Relaxed structures: KFeSe2

Biaxial strain was applied to KFeSe2 in the (001) plane. Positive strain is tensile. Indices refer to the conventional cell of the ordered crystal (C2/c). The atoms and the rest of the lattice relaxed, so that the only stress is the imposed one.

KFeSe2 (C2/c), -1.5% biaxial strain in the (001) plane, spin-polarized, relaxed in PBEsol (VASP):
{"group": "C2/c", "cell": {"a": 7.009, "b": 11.346, "c": 5.448, "beta": 112.72}, "sites": [["Fe", "4e", 0, 0.0017, 0.75], ["K", "4e", 0, 0.3625, 0.25], ["Se", "8f", 0.2042, 0.1162, 0.1038]]}

KFeSe2 (C2/c), -0.75% biaxial strain in the (001) plane, spin-polarized, relaxed in PBEsol (VASP):
{"group": "C2/c", "cell": {"a": 7.063, "b": 11.433, "c": 5.434, "beta": 112.7}, "sites": [["Fe", "4e", 0, 0.0015, 0.25], ["K", "4e", 0, 0.3625, 0.75], ["Se", "8f", 0.203, 0.1156, 0.6037]]}

KFeSe2 (C2/c), +0.75% biaxial strain in the (001) plane, spin-polarized, relaxed in PBEsol (VASP):
{"group": "C2/c", "cell": {"a": 7.17, "b": 11.605, "c": 5.409, "beta": 112.69}, "sites": [["Fe", "4e", 0, 0.0011, 0.25], ["K", "4e", 0, 0.3623, 0.75], ["Se", "8f", 0.2006, 0.1144, 0.6035]]}

KFeSe2 (C2/c), +1.5% biaxial strain in the (001) plane, spin-polarized, relaxed in PBEsol (VASP):
{"group": "C2/c", "cell": {"a": 7.223, "b": 11.692, "c": 5.401, "beta": 112.72}, "sites": [["Fe", "4e", 0, 0.0008, 0.25], ["K", "4e", 0, 0.3622, 0.75], ["Se", "8f", 0.1994, 0.1137, 0.6035]]}

KFeSe2 (C2/c), +1.5% biaxial strain in the (001) plane, other dimensions held, spin-polarized, relaxed in PBEsol (VASP):
{"group": "C2/c", "cell": {"a": 7.223, "b": 11.692, "c": 5.434, "beta": 113.01}, "sites": [["Fe", "4e", 0, 0.0008, 0.25], ["K", "4e", 0, 0.3622, 0.75], ["Se", "8f", 0.1994, 0.1135, 0.6039]]}
